Relaxed structures: Na2PdH4

In Na2PdH4, one Pd atom in 4 was replaced by Fe or Ag. All runs used one cell of 28 atoms, in which the atoms and the lattice relaxed.

Na2PdH4 (I4/mmm), relaxed in r2SCAN:
{"group": "I4/mmm", "cell": {"a": 5.273, "c": 6.515}, "sites": [["H", "8h", 0.22, 0.22, 0], ["Na", "4d", 0, 0.5, 0.25], ["Pd", "2a", 0, 0, 0]]}

Na2PdH4 (I4/mmm), relaxed in r2SCAN+rVV10:
{"group": "I4/mmm", "cell": {"a": 5.235, "c": 6.466}, "sites": [["H", "8h", 0.2217, 0.2217, 0], ["Na", "4d", 0, 0.5, 0.25], ["Pd", "2a", 0, 0, 0]]}

Fe substituting for Pd in Na2PdH4 (I4/mmm), 1 in 4, spin-polarized, relaxed in r2SCAN (doubtful):
{"group": "I4/mmm", "cell": {"a": 7.481, "c": 12.897}, "sites": [["Fe", "2a", 0, 0, 0], ["H", "8i", 0, 0.215, 0], ["H", "8j", 0, 0.2192, 0.5], ["H", "16n", 0, 0.2806, 0.2496], ["Na", "16m", 0.2489, 0.2489, 0.3761], ["Pd", "2b", 0, 0, 0.5], ["Pd", "4d", 0, 0.5, 0.25]]}

Fe substituting for Pd in Na2PdH4 (I4/mmm), 1 in 4, spin-polarized, relaxed in PBEsol (doubtful: the run may have ended in a false, metastable or unconverged electronic or spin state):
{"group": "I4/mmm", "cell": {"a": 7.464, "c": 12.86}, "sites": [["Fe", "2a", 0, 0, 0], ["H", "8i", 0, 0.2148, 0], ["H", "8j", 0, 0.2199, 0.5], ["H", "16n", 0, 0.2797, 0.2493], ["Na", "16m", 0.2486, 0.2486, 0.3768], ["Pd", "2b", 0, 0, 0.5], ["Pd", "4d", 0, 0.5, 0.25]]}

Fe substituting for Pd in Na2PdH4 (I4/mmm), 1 in 4, spin-polarized, relaxed in r2SCAN+rVV10:
{"group": "I4/mmm", "cell": {"a": 7.429, "c": 12.802}, "sites": [["Fe", "2a", 0, 0, 0], ["H", "8i", 0, 0.2165, 0], ["H", "8j", 0, 0.2208, 0.5], ["H", "16n", 0, 0.2789, 0.2496], ["Na", "16m", 0.2489, 0.2489, 0.3761], ["Pd", "2b", 0, 0, 0.5], ["Pd", "4d", 0, 0.5, 0.25]]}

Ag substituting for Pd in Na2PdH4 (I4/mmm), 1 in 4, relaxed in r2SCAN:
{"group": "I4/mmm", "cell": {"a": 7.485, "c": 12.991}, "sites": [["Ag", "2a", 0, 0, 0], ["H", "8i", 0, 0.232, 0], ["H", "8j", 0, 0.2206, 0.5], ["H", "16n", 0, 0.2805, 0.2488], ["Na", "16m", 0.2428, 0.2428, 0.3749], ["Pd", "2b", 0, 0, 0.5], ["Pd", "4d", 0, 0.5, 0.25]]}

Ag substituting for Pd in Na2PdH4 (I4/mmm), 1 in 4, relaxed in PBEsol:
{"group": "I4/mmm", "cell": {"a": 7.4, "c": 13.243}, "sites": [["Ag", "2a", 0, 0, 0], ["H", "8i", 0, 0.2268, 0], ["H", "8j", 0, 0.2232, 0.5], ["H", "16n", 0, 0.2775, 0.247], ["Na", "16m", 0.2415, 0.2415, 0.3722], ["Pd", "2b", 0, 0, 0.5], ["Pd", "4d", 0, 0.5, 0.25]]}

Ag substituting for Pd in Na2PdH4 (I4/mmm), 1 in 4, relaxed in r2SCAN+rVV10:
{"group": "I4/mmm", "cell": {"a": 7.43, "c": 12.893}, "sites": [["Ag", "2a", 0, 0, 0], ["H", "8i", 0, 0.2336, 0], ["H", "8j", 0, 0.2223, 0.5], ["H", "16n", 0, 0.2787, 0.2487], ["Na", "16m", 0.2429, 0.2429, 0.3749], ["Pd", "2b", 0, 0, 0.5], ["Pd", "4d", 0, 0.5, 0.25]]}
